Relaxed structures from a DFT study of interstitial W in C (Fd-3m)

They can include metastable forms and reference structures, such as a clean host or a free molecule. Learned potentials proposed many of the starting structures, and made any amorphous part.

A periodic cell (C128W, charge -1, net moment 1 μB), relaxed in r2SCAN with forces of up to 0.19 eV/Å left:
129
Lattice="7.1195 -7.1195 0 7.1195 0 7.1195 0 -7.1195 7.1195" pbc="T T T"
C 4.901 -3.997 1.34
C 3.107 -2.253 1.308
C 1.328 -0.448 1.33
C 6.71 -5.766 1.373
C 7.552 -8.46 2.219
C 5.792 -6.673 2.233
C 4.008 -4.895 2.223
C 2.214 -3.125 2.221
C 2.979 -0.539 3.021
C 6.672 -7.563 3.117
C 4.898 -5.785 3.115
C 8.431 -5.784 3.106
C 3.118 -4.012 3.108
C 6.674 -4.003 3.113
C 4.905 -2.271 3.069
C 1.328 -2.23 3.112
C 7.601 -10.206 4.002
C 9.299 -8.481 3.99
C 5.792 -8.446 4.006
C 4.01 -6.675 4.005
C 7.552 -6.675 4.004
C 2.238 -4.891 4.006
C 5.782 -4.895 4.003
C 4.002 -3.129 3.989
C 4.76 -0.674 4.632
C 6.71 -9.306 4.914
C 4.898 -7.564 4.895
C 8.432 -7.572 4.896
C 3.125 -5.785 4.894
C 6.665 -5.784 4.896
C 1.379 -3.978 4.907
C 4.894 -4.007 4.889
C 8.403 -3.971 4.885
C 3.093 -2.248 4.883
C 6.675 -2.227 4.883
C 9.908 -5.647 5.031
C 11.098 -8.481 5.722
C 7.664 -11.96 5.839
C 5.826 -10.161 5.829
C 9.359 -10.228 5.784
C 4.008 -8.456 5.785
C 7.574 -8.439 5.787
C 2.238 -6.673 5.788
C 5.782 -6.676 5.784
C 9.258 -6.692 5.806
C 4.01 -4.896 5.784
C 7.537 -4.889 5.79
C 5.78 -3.114 5.776
C 10.609 -4.813 5.853
C 10.253 -7.549 6.647
C 6.713 -11.089 6.71
C 4.901 -9.338 6.683
C 8.475 -9.331 6.678
C 3.118 -7.571 6.667
C 6.674 -7.566 6.676
C 1.38 -5.772 6.702
C 4.894 -5.791 6.672
C 8.404 -5.795 6.708
C 3.127 -4.003 6.677
C 6.659 -4.005 6.675
C 4.894 -2.22 6.651
C 8.429 -2.207 6.665
C 6.741 -0.489 6.707
C 10.124 -3.924 6.756
C 12.222 -5.865 6.917
C 7.601 -13.797 7.593
C 5.826 -11.971 7.637
C 9.359 -12.015 7.571
C 3.995 -10.237 7.562
C 7.592 -10.216 7.582
C 11.131 -10.236 7.562
C 2.214 -8.459 7.554
C 5.784 -8.47 7.551
C 12.903 -8.463 7.563
C 9.367 -8.444 7.559
C 4.002 -6.691 7.55
C 7.548 -6.675 7.577
C 11.165 -6.686 7.594
C 5.78 -4.904 7.566
C 9.295 -4.883 7.609
C 7.549 -3.116 7.564
C 4.905 -7.61 8.408
C 3.093 -5.796 8.432
C 6.661 -2.232 8.448
C 8.475 -11.121 8.468
C 6.688 -9.342 8.457
C 10.25 -9.344 8.455
C 8.468 -7.562 8.453
C 12.016 -7.581 8.472
C 6.675 -5.797 8.453
C 10.244 -5.779 8.454
C 4.894 -4.029 8.459
C 8.43 -4.014 8.472
C 9.299 -13.809 9.318
C 11.099 -12.077 9.319
C 5.784 -10.249 9.329
C 12.903 -10.236 9.336
C 3.979 -8.517 9.281
C 7.585 -8.454 9.346
C 11.137 -8.455 9.344
C 5.809 -6.724 9.284
C 9.356 -6.672 9.343
C 7.566 -4.901 9.341
C 7.574 -12.012 9.359
C 9.367 -10.24 9.354
C 4.759 -6.049 10.006
C 8.468 -9.346 10.237
C 12.016 -9.326 10.218
C 6.691 -7.571 10.229
C 10.244 -7.565 10.233
C 8.469 -5.783 10.233
C 6.74 -3.972 10.192
C 10.253 -11.152 10.25
C 4.03 -7.032 10.767
C 9.256 -11.993 11.105
C 7.547 -10.222 11.124
C 11.164 -10.204 11.114
C 5.809 -8.516 11.075
C 9.356 -8.456 11.127
C 7.593 -6.662 11.138
C 13.145 -11.722 11.232
C 12.221 -10.88 11.936
W 11.91 -12.894 12.023
C 10.242 -9.344 12.021
C 8.469 -7.566 12.016
C 6.877 -5.707 12.098
C 9.294 -10.189 12.916
C 7.567 -8.458 12.899
C 13.15 -13.685 13.194

A periodic cell (C128W), relaxed in r2SCAN with forces of up to 0.19 eV/Å left:
129
Lattice="7.1195 -7.1195 0 7.1195 0 7.1195 0 -7.1195 7.1195" pbc="T T T"
C 1.341 -0.449 1.341
C 6.681 -5.781 1.351
C 4.91 -4.001 1.362
C 3.13 -2.222 1.356
C 7.558 -8.447 2.236
C 5.765 -6.674 2.218
C 3.99 -4.891 2.241
C 2.226 -3.075 2.284
C 6.668 -7.59 3.083
C 4.841 -5.796 3.091
C 8.475 -5.789 3.112
C 3.114 -3.995 3.146
C 6.651 -3.988 3.097
C 1.341 -2.216 3.131
C 4.898 -2.222 3.127
C 3.148 -0.463 3.092
C 7.55 -6.741 3.948
C 7.567 -10.219 4.032
C 5.778 -8.458 4.016
C 9.354 -8.483 3.977
C 3.978 -6.687 4.022
C 5.697 -4.951 3.958
C 2.222 -4.888 4.034
C 4.003 -3.111 4.025
C 6.492 -6.03 4.723
C 8.483 -7.62 4.82
C 10.445 -5.893 4.752
C 6.682 -9.329 4.915
C 4.86 -7.597 4.918
C 3.104 -5.787 4.918
C 1.336 -3.994 4.919
C 4.857 -4.013 4.93
C 3.115 -2.222 4.905
C 6.635 -2.173 4.899
C 4.926 -0.451 4.893
C 9.098 -4.369 5.159
W 7.298 -4.508 5.416
C 9.493 -6.767 5.53
C 7.571 -12.008 5.806
C 5.801 -10.225 5.806
C 9.341 -10.222 5.803
C 4.003 -8.468 5.803
C 7.587 -8.432 5.79
C 11.106 -8.427 5.795
C 2.222 -6.679 5.806
C 5.74 -6.719 5.787
C 8.793 -5.622 5.832
C 3.984 -4.894 5.812
C 5.684 -3.025 5.863
C 10.222 -7.528 6.646
C 6.687 -11.116 6.696
C 4.919 -9.335 6.699
C 8.456 -9.323 6.688
C 3.117 -7.571 6.689
C 6.7 -7.527 6.684
C 1.338 -5.782 6.694
C 4.887 -5.774 6.691
C 12.046 -5.788 6.694
C 3.101 -3.993 6.698
C 4.827 -2.162 6.703
C 8.453 -2.248 6.688
C 6.679 -0.443 6.695
C 10.32 -3.993 6.784
C 6.481 -3.795 6.931
C 8.283 -5.479 7.048
C 7.568 -13.792 7.581
C 5.801 -12.009 7.586
C 9.342 -12.009 7.583
C 4.053 -10.226 7.618
C 7.572 -10.221 7.581
C 11.089 -10.208 7.594
C 2.229 -8.464 7.574
C 5.81 -8.436 7.574
C 9.326 -8.412 7.564
C 12.879 -8.422 7.588
C 4.008 -6.674 7.575
C 7.535 -6.609 7.641
C 11.098 -6.642 7.562
C 5.733 -4.862 7.641
C 9.344 -4.786 7.747
C 7.538 -3.048 7.658
C 8.458 -11.116 8.472
C 6.686 -9.334 8.471
C 10.21 -9.318 8.473
C 4.914 -7.556 8.461
C 8.445 -7.537 8.478
C 11.987 -7.543 8.46
C 3.123 -5.781 8.461
C 6.648 -5.761 8.517
C 10.223 -5.759 8.499
C 4.859 -3.988 8.497
C 6.662 -2.174 8.503
C 8.457 -3.924 8.571
C 9.356 -13.802 9.339
C 11.138 -12.006 9.347
C 5.774 -10.232 9.348
C 4.018 -8.458 9.339
C 7.574 -12.005 9.358
C 9.339 -10.23 9.368
C 12.893 -10.216 9.377
C 7.572 -8.445 9.365
C 11.108 -8.443 9.363
C 5.799 -6.661 9.359
C 9.336 -6.666 9.376
C 7.557 -4.865 9.403
C 10.282 -11.121 10.215
C 4.943 -5.787 10.218
C 8.448 -9.36 10.277
C 12.012 -9.338 10.256
C 6.684 -7.558 10.252
C 10.215 -7.572 10.262
C 8.452 -5.774 10.269
C 6.674 -3.986 10.273
C 11.245 -13.846 11.053
C 9.538 -12.081 11.051
C 12.921 -12.01 11.143
C 7.453 -10.16 11.094
C 11.143 -10.235 11.139
C 5.777 -8.438 11.14
C 7.571 -6.673 11.149
C 9.339 -8.475 11.161
C 12.042 -11.124 12.037
C 10.261 -9.358 12.047
C 8.457 -7.571 12.039
C 6.688 -5.782 12.036
C 12.923 -13.798 12.92
C 11.199 -12.047 12.921
C 7.563 -8.458 12.92
C 9.486 -10.264 12.98

A periodic cell (C128W, charge -3, net moment 1 μB), relaxed in r2SCAN with forces of up to 0.20 eV/Å left:
129
Lattice="7.1195 -7.1195 0 7.1195 0 7.1195 0 -7.1195 7.1195" pbc="T T T"
C 6.682 -5.813 1.346
C 1.344 -0.467 1.346
C 4.945 -4.014 1.384
C 3.144 -2.228 1.364
C 7.561 -8.484 2.229
C 5.783 -6.707 2.236
C 4.057 -4.942 2.287
C 2.28 -3.11 2.311
C 6.676 -7.621 3.102
C 8.471 -5.857 3.083
C 4.908 -5.812 3.143
C 6.665 -4.037 3.112
C 1.349 -2.25 3.128
C 4.916 -2.248 3.138
C 3.128 -0.474 3.124
C 3.162 -4.014 3.176
C 7.568 -10.259 4.014
C 5.775 -8.489 4.017
C 9.345 -8.499 4
C 7.543 -6.76 3.96
C 4.001 -6.7 4.018
C 2.236 -4.914 4.029
C 5.759 -4.932 4.004
C 4.024 -3.142 4.039
C 8.352 -4.287 4.676
C 6.569 -5.889 4.826
C 6.673 -9.38 4.904
C 4.893 -7.59 4.912
C 8.466 -7.639 4.866
C 3.116 -5.803 4.913
C 10.252 -5.829 4.908
C 1.339 -4.029 4.909
C 4.887 -4.026 4.909
C 3.119 -2.251 4.907
C 6.686 -2.261 4.926
C 4.906 -0.471 4.91
C 7.608 -5.236 5.462
C 7.565 -12.034 5.799
C 5.784 -10.26 5.802
C 9.343 -10.259 5.798
C 4.037 -8.457 5.791
C 7.561 -8.496 5.784
C 11.11 -8.47 5.8
C 9.363 -6.768 5.751
C 2.225 -6.682 5.797
C 5.752 -6.718 5.784
C 4 -4.917 5.8
C 5.717 -3.12 5.788
C 8.334 -6.025 6.438
C 6.679 -11.149 6.691
C 4.911 -9.359 6.694
C 8.454 -9.373 6.685
C 3.145 -7.554 6.701
C 6.656 -7.612 6.679
C 10.236 -7.598 6.68
C 1.337 -5.804 6.688
C 4.883 -5.812 6.69
C 12.032 -5.827 6.692
C 3.111 -4.027 6.691
W 8.474 -3.996 6.678
C 4.855 -2.221 6.679
C 6.651 -0.436 6.69
C 6.403 -3.897 6.82
C 10.466 -4.151 6.936
C 7.549 -6.717 7.515
C 7.562 -13.813 7.577
C 5.798 -12.039 7.588
C 9.342 -12.038 7.579
C 7.567 -10.261 7.578
C 11.104 -10.253 7.584
C 4.08 -10.232 7.619
C 5.788 -8.482 7.572
C 9.341 -8.48 7.572
C 2.253 -8.416 7.595
C 12.862 -8.435 7.59
C 4.016 -6.684 7.575
C 11.135 -6.723 7.591
C 5.723 -4.927 7.595
C 7.117 -3.059 7.625
C 9.673 -4.861 7.91
C 8.459 -7.581 8.447
C 6.702 -5.789 8.439
C 8.455 -11.153 8.468
C 6.683 -9.367 8.47
C 10.224 -9.37 8.471
C 4.913 -7.578 8.467
C 11.999 -7.586 8.466
C 3.118 -5.81 8.467
C 4.857 -4.038 8.497
C 6.59 -2.178 8.525
C 10.316 -5.901 8.553
C 8.705 -4.126 8.692
C 9.344 -13.838 9.337
C 7.566 -12.052 9.35
C 5.808 -6.687 9.349
C 11.112 -12.035 9.369
C 5.807 -10.264 9.371
C 9.342 -10.264 9.361
C 12.865 -10.245 9.396
C 4.028 -8.468 9.365
C 7.572 -8.478 9.351
C 11.111 -8.479 9.364
C 9.354 -6.718 9.366
C 7.619 -4.92 9.373
C 10.236 -11.161 10.248
C 8.463 -9.378 10.25
C 6.689 -7.584 10.244
C 10.221 -7.58 10.237
C 4.907 -5.806 10.246
C 6.685 -4.021 10.244
C 11.99 -9.381 10.271
C 8.459 -5.818 10.261
C 11.142 -13.823 11.137
C 9.377 -12.097 11.073
C 12.903 -12.028 11.142
C 7.56 -10.311 11.119
C 5.802 -8.485 11.142
C 9.358 -8.444 11.105
C 7.572 -6.68 11.133
C 11.109 -10.256 11.152
C 12.002 -11.146 12.05
C 10.28 -9.288 11.97
C 8.44 -7.542 12.005
C 6.673 -5.8 12.026
C 9.266 -9.778 12.75
C 12.903 -13.811 12.925
C 7.535 -8.392 12.911
C 11.139 -12.055 12.975
C 8.578 -9.063 13.671

A periodic cell (C280W, charge -1, net moment 1 μB), relaxed in r2SCAN with forces of up to 0.16 eV/Å left:
281
Lattice="0 -7.1195 10.6792 -7.1195 -10.6792 0 10.6792 0 -7.1195" pbc="T T T"
C 9.359 -1.385 -6.738
C 3.346 -9.479 -5.956
C 8.486 -0.512 -5.887
C 4.922 -7.573 -5.777
C 6.677 -5.777 -5.775
C 8.455 -3.996 -5.781
C 2.394 -10.343 -5.172
C 1.696 -9.192 -4.853
C 4.089 -8.496 -4.888
C 5.798 -6.671 -4.884
C 7.568 -4.886 -4.889
C 5.794 -3.108 -4.896
C 9.349 -3.106 -4.898
C 7.59 -1.32 -4.912
C 3.13 -11.109 -4.053
C 4.931 -9.354 -3.998
C 6.683 -7.56 -3.994
C 4.917 -5.778 -3.985
C 6.683 -3.994 -4.001
C 4.901 -2.223 -4.008
C 8.46 -2.208 -4.013
C 6.694 -0.412 -4.017
C 3.208 -7.551 -3.888
C 1.159 -9.062 -3.638
C 2.219 -11.98 -3.137
C 3.992 -10.21 -3.127
C 5.799 -8.45 -3.1
C 4.059 -6.662 -3.051
C 7.571 -6.669 -3.108
C 2.227 -4.902 -3.112
C 5.8 -4.886 -3.107
C 4.013 -3.116 -3.116
C 7.573 -3.101 -3.118
C 5.802 -1.32 -3.123
C 0.412 -10.177 -3.043
C 0.409 -6.603 -3.021
C 2.223 -8.347 -2.932
C 3.109 -12.883 -2.235
C -2.216 -11.117 -2.229
C 1.327 -11.102 -2.212
C 4.878 -11.11 -2.231
C -0.492 -9.322 -2.161
C 3.118 -9.316 -2.178
C 4.924 -7.558 -2.189
C 3.123 -5.771 -2.197
C 6.686 -5.779 -2.217
C -0.46 -5.723 -2.169
C 1.335 -4.004 -2.225
C 4.903 -3.999 -2.221
C 8.458 -3.994 -2.226
C 3.124 -2.228 -2.231
C 6.683 -2.214 -2.228
C 1.33 -7.476 -2.111
C 2.225 -13.782 -1.339
C 0.447 -12.005 -1.329
C 3.995 -12.002 -1.338
C -1.355 -10.221 -1.306
C 2.223 -10.222 -1.315
C 5.768 -10.221 -1.335
C 7.567 -8.453 -1.332
C -3.137 -8.447 -1.31
C 0.427 -8.424 -1.283
C 4.015 -8.443 -1.303
C -1.355 -6.654 -1.304
C 5.803 -6.672 -1.317
C 2.219 -6.62 -1.268
C 0.437 -4.862 -1.304
C 4.011 -4.885 -1.326
C 7.574 -4.889 -1.333
C 2.232 -3.119 -1.343
C 5.794 -3.109 -1.337
C 4.021 -1.338 -1.345
C 3.116 -14.678 -0.451
C -3.981 -11.134 -0.458
C 1.349 -2.235 -0.456
C 4.902 -2.226 -0.45
C 1.333 -12.899 -0.442
C 4.884 -12.896 -0.448
C -0.45 -11.117 -0.436
C 3.107 -11.118 -0.436
C -2.239 -9.34 -0.424
C 1.325 -9.331 -0.424
C 4.891 -9.337 -0.434
C -4.012 -7.561 -0.433
C 6.683 -7.564 -0.438
C -0.462 -7.545 -0.412
C 3.112 -7.548 -0.42
C -2.236 -5.771 -0.429
C 4.9 -5.782 -0.439
C 8.462 -5.784 -0.447
C 1.328 -5.747 -0.408
C -0.446 -3.989 -0.434
C 3.115 -4 -0.446
C 6.68 -4.003 -0.446
C -6.528 -10.315 0.342
C 0.449 -13.795 0.445
C 4.004 -13.791 0.44
C -1.333 -12.014 0.445
C 5.766 -12.005 0.447
C -4.876 -8.461 0.442
C 5.783 -8.458 0.444
C 7.572 -6.677 0.443
C 5.788 -4.895 0.442
C 9.351 -4.894 0.438
C 0.452 -3.112 0.446
C 4.006 -3.12 0.435
C 2.261 -1.362 0.433
C 2.221 -12.012 0.45
C -3.112 -10.237 0.452
C 0.44 -10.227 0.454
C 3.997 -10.231 0.453
C -1.346 -8.445 0.463
C 2.218 -8.447 0.461
C -3.12 -6.667 0.457
C 0.435 -6.657 0.467
C 4.001 -6.671 0.451
C -1.339 -4.883 0.455
C 2.217 -4.878 0.458
C 1.34 -14.687 1.333
C -3.99 -12.917 1.329
C -0.449 -12.906 1.331
C 3.11 -12.906 1.339
C -5.723 -11.163 1.308
C -2.224 -11.127 1.338
C 1.326 -11.121 1.337
C 4.883 -11.124 1.339
C 6.67 -9.355 1.32
C -3.994 -9.349 1.34
C -0.454 -9.34 1.344
C 3.106 -9.346 1.343
C -2.23 -7.557 1.348
C 1.324 -7.559 1.346
C 4.887 -7.571 1.326
C 8.463 -7.577 1.317
C -0.451 -5.773 1.348
C 3.097 -5.781 1.329
C 6.677 -5.789 1.329
C 10.251 -5.791 1.315
C 1.336 -3.996 1.343
C 4.878 -4.009 1.314
C -0.433 -2.232 1.32
C 4.05 -15.58 2.184
C -1.367 -13.802 2.195
C 2.229 -13.805 2.228
C -6.651 -12.023 2.209
C -3.114 -12.02 2.224
C 0.445 -12.012 2.222
C 3.999 -12.018 2.231
C -4.871 -10.249 2.224
C -1.339 -10.233 2.228
C 2.217 -10.241 2.232
C 5.778 -10.24 2.222
C -3.113 -8.451 2.232
C 0.437 -8.454 2.231
C 3.997 -8.461 2.225
C 7.563 -8.484 2.19
C -1.338 -6.666 2.234
C 2.212 -6.674 2.227
C 5.772 -6.692 2.197
C 9.362 -6.692 2.198
C 0.442 -4.886 2.232
C 3.974 -4.901 2.199
C 7.571 -4.894 2.219
C 2.227 -3.113 2.226
C 1.36 -16.476 3.093
C -0.485 -14.677 3.067
C 3.179 -14.693 3.067
C -5.78 -12.902 3.109
C -2.239 -12.906 3.111
C 1.32 -12.921 3.126
C 4.9 -12.903 3.119
C -4 -11.127 3.114
C -0.455 -11.122 3.116
C 3.106 -11.139 3.124
C 6.671 -11.122 3.117
C 1.325 -9.351 3.118
C 4.886 -9.356 3.112
C 8.461 -9.37 3.08
C -2.228 -9.341 3.118
C -0.449 -7.562 3.119
C 3.096 -7.576 3.112
C 6.672 -7.612 3.054
C -2.223 -5.776 3.121
C 1.328 -5.782 3.117
C 4.832 -5.805 3.059
C -0.446 -3.995 3.116
C 3.104 -4.007 3.111
C 2.436 -15.658 3.908
C -1.416 -15.645 3.927
C 0.32 -13.706 3.919
C 7.548 -6.749 3.926
C -3.128 -13.795 4.004
C 4.034 -13.8 4.003
C -4.903 -12.007 4.001
C -1.378 -11.985 4.006
C 2.221 -12.04 4.02
C 5.788 -12.011 4.009
C -3.125 -10.224 4.008
C 0.44 -10.243 4.007
C 3.999 -10.246 4.006
C 7.567 -10.234 3.999
C -1.336 -8.454 4.007
C 2.214 -8.467 4.003
C 5.777 -8.473 3.99
C 0.441 -6.674 4.006
C 3.976 -6.694 3.992
C -1.333 -4.887 4.007
C 2.217 -4.894 4.003
C 0.442 -3.104 4.001
C -0.62 -16.689 4.71
C -2.264 -14.699 4.906
C -4.022 -12.897 4.894
C -0.5 -12.851 4.877
C 3.154 -12.912 4.911
C -2.253 -11.103 4.894
C 1.33 -11.14 4.899
C 4.903 -11.12 4.9
C 3.101 -9.364 4.894
C -4.006 -9.336 4.9
C -0.448 -9.349 4.893
C 6.68 -9.338 4.889
C -2.222 -7.563 4.897
C 1.331 -7.571 4.891
C 4.853 -7.608 4.89
C -0.445 -5.781 4.894
C 3.102 -5.792 4.889
C 1.329 -3.998 4.892
C 2.028 -15.059 5.154
W 0.23 -15.146 5.402
C -3.132 -15.579 5.786
C -4.905 -13.788 5.783
C -1.441 -13.712 5.85
C -3.158 -11.983 5.787
C 0.434 -12.022 5.779
C 4.026 -12.011 5.792
C 2.22 -10.251 5.782
C -1.342 -10.233 5.782
C 0.445 -8.462 5.779
C 3.986 -8.479 5.776
C -1.331 -6.675 5.782
C 2.221 -6.681 5.778
C 5.745 -6.721 5.757
C 0.445 -4.891 5.78
C 2.386 -13.824 5.855
C -2.231 -16.458 6.669
C -4.016 -14.679 6.673
C 1.328 -12.926 6.678
C -2.297 -12.846 6.691
C -4.033 -11.108 6.67
C -0.452 -11.126 6.674
C 3.119 -11.13 6.676
C 1.337 -9.354 6.667
C -2.227 -9.346 6.67
C -0.44 -7.57 6.665
C 3.115 -7.572 6.665
C 1.337 -5.786 6.665
C -0.647 -14.486 6.923
C 0.455 -6.682 7.55
C -3.106 -17.353 7.552
C -4.888 -15.573 7.551
C -1.399 -15.54 7.636
C -3.152 -13.777 7.582
C -1.357 -11.988 7.578
C -3.128 -10.234 7.556
C 0.445 -10.242 7.555
C -1.33 -8.462 7.552
C 2.233 -8.463 7.551
C -3.99 -16.465 8.438
C -5.768 -14.684 8.434
C -0.439 -9.358 8.436
C 1.352 -7.575 8.432
C -2.281 -14.671 8.505
C -4.025 -12.893 8.462
C -2.237 -11.116 8.452
C -4.853 -17.364 9.308
C -4.898 -13.79 9.347
C -3.124 -12.007 9.348
C -1.336 -10.243 9.33
C 0.463 -8.477 9.311
C -5.715 -16.485 10.178
C -0.406 -7.601 10.183
